Relaxed structures: PbIn2O4

In PbIn2O4, a fraction x of the In atoms was replaced by Ga. Every composition used one cell of 14 atoms with 4 of these sites, and the atoms and the lattice relaxed.

PbIn2O4 (Fd-3m), relaxed in PBEsol (VASP):
{"group": "Fd-3m", "origin": 2, "cell": {"a": 9.483}, "sites": [["In", "16d", 0, 0, 0.5], ["O", "32e", 0.0182, 0.0182, 0.7318], ["Pb", "8a", 0.125, 0.125, 0.125]]}

Pb2In3GaO8 (R-3m), relaxed in PBEsol (VASP):
{"group": "R-3m", "cell": {"a": 6.772, "c": 15.256}, "sites": [["Ga", "3a", 0, 0, 0], ["In", "9d", 0, 0.5, 0.5], ["O", "6c", 0, 0, 0.2387], ["O", "18h", 0.064, 0.532, 0.7502], ["Pb", "6c", 0, 0, 0.3859]]}

Pb2In3GaO8 (R-3m), relaxed in r2SCAN (VASP):
{"group": "R-3m", "cell": {"a": 6.79, "c": 15.251}, "sites": [["Ga", "3a", 0, 0, 0], ["In", "9d", 0, 0.5, 0.5], ["O", "6c", 0, 0, 0.2388], ["O", "18h", 0.0652, 0.5326, 0.7503], ["Pb", "6c", 0, 0, 0.3859]]}

PbInGaO4 (Imma), relaxed in PBEsol (VASP):
{"group": "Imma", "cell": {"a": 6.136, "b": 6.967, "c": 8.985}, "sites": [["Ga", "4d", 0.25, 0.25, 0.75], ["In", "4a", 0, 0, 0], ["O", "8h", 0, 0.0625, 0.7619], ["O", "8i", 0.2273, 0.25, 0.9785], ["Pb", "4e", 0, 0.25, 0.3547]]}

PbInGaO4 (Imma), relaxed in r2SCAN (VASP):
{"group": "Imma", "cell": {"a": 6.129, "b": 7.001, "c": 8.983}, "sites": [["Ga", "4d", 0.25, 0.25, 0.75], ["In", "4a", 0, 0, 0], ["O", "8h", 0, 0.0637, 0.7622], ["O", "8i", 0.2274, 0.25, 0.9785], ["Pb", "4e", 0, 0.25, 0.3545]]}

Pb2InGa3O8 (R-3m), relaxed in PBEsol (VASP):
{"group": "R-3m", "cell": {"a": 6.181, "c": 16.733}, "sites": [["Ga", "9e", 0, 0.5, 0], ["In", "3b", 0, 0, 0.5], ["O", "6c", 0, 0, 0.2793], ["O", "18h", 0.0428, 0.5214, 0.2627], ["Pb", "6c", 0, 0, 0.1317]]}

Pb2InGa3O8 (R-3m), relaxed in r2SCAN (VASP):
{"group": "R-3m", "cell": {"a": 6.17, "c": 16.831}, "sites": [["Ga", "9e", 0, 0.5, 0], ["In", "3b", 0, 0, 0.5], ["O", "6c", 0, 0, 0.2803], ["O", "18h", 0.0425, 0.5213, 0.2628], ["Pb", "6c", 0, 0, 0.1318]]}

PbGa2O4 (Fd-3m), relaxed in PBEsol (VASP):
{"group": "Fd-3m", "origin": 2, "cell": {"a": 8.936}, "sites": [["Ga", "16d", 0, 0, 0.5], ["O", "32e", 0.0228, 0.0228, 0.7272], ["Pb", "8a", 0.125, 0.125, 0.125]]}

PbGa2O4 (Fd-3m), relaxed in r2SCAN (VASP):
{"group": "Fd-3m", "origin": 2, "cell": {"a": 8.941}, "sites": [["Ga", "16d", 0, 0, 0.5], ["O", "32e", 0.0231, 0.0231, 0.7269], ["Pb", "8a", 0.125, 0.125, 0.125]]}
